Computed properties of Mo4Pt3Ag (Cmm2)

The starting structure is that of MoPt (Pmma), with 1/4 of the Pt replaced by Ag in one ordered arrangement.

Method
We optimised the atoms and lattice with plane-wave r2SCAN in our DFT code, keeping the symmetry. For comparison we relaxed it with PBEsol (our DFT code).

Computing times, on virtual CPUs of a shared AMD EPYC server
Method | k-points | One run
r2SCAN (our DFT code) | 8×8×8 | 2.4 min on 1 CPU
PBEsol (our DFT code) | 8×8×8 | 76 s on 1 CPU
OFR2 (VASP) | 8×8×8 | not given
r2SCAN+rVV10 (VASP) | 8×8×8 | not given
HSE06 (our DFT code) | 7×7×7 | 83 s on 8 CPUs
sX-LDA (VASP) | 6×6×6 | not given
One run is the wall time to compute the 8-atom cell from scratch, at fixed geometry with those k-points, plus any analysis of its bands, orbitals and charges, which differs between methods. sX-LDA (VASP) takes its exact exchange from every second k-point along each axis.

The resistivity is only the part that phonons cause in a perfect, ordered crystal, by the Boltzmann equation with harmonic phonons and no thermal expansion. In tests, half of 74 compounds measured 1.1 to 2 times r2SCAN's value, or 1.2 to 2.1 times PBEsol's, in part from their defects. A quarter measured more, carbides often several times as much, and a few about a third less than was computed. Spin-orbit coupling is left out, and can matter with Pt: in tests with Ta, W, Re, Ir and Pt, leaving it out put the resistivity 4 to 36% low. The mean over directions is the inverse of the mean conductivity, and is near a polycrystal's value.

Properties
Method | Formation energy (eV/atom) | Volume per atom (Å³) | Resistivity from phonons at 300 K (mean over directions), in μΩ cm | Bulk modulus (GPa)
r2SCAN | −0.099 | 15.33 | 32.2 | n/a
PBEsol | −0.127 | 15.05 | 31.2 | 278

It has no band gap in r2SCAN, and the states at the Fermi level are mainly Mo d and Pt d. It has none in HSE06 or sX-LDA either. The force field EAM disagrees on the bulk modulus, giving 139 GPa.

Stability
At 0 K, r2SCAN finds no imaginary vibration in a supercell of 64 atoms.

Structure
data_Mo4Pt3Ag
_symmetry_space_group_name_H-M 'Cmm2'
_symmetry_Int_Tables_number 35
_cell_length_a 5.474
_cell_length_b 9.008
_cell_length_c 4.975
_cell_angle_alpha 90
_cell_angle_beta 90
_cell_angle_gamma 90
loop_
_atom_site_label
_atom_site_fract_x
_atom_site_fract_y
_atom_site_fract_z
Mo1 0.2488 0 0.1584
Mo2 0.25 0.25 0.8446
Ag1 0 0.5 0.6549
Pt1 0 0 0.6616
Pt2 0 0.2465 0.3387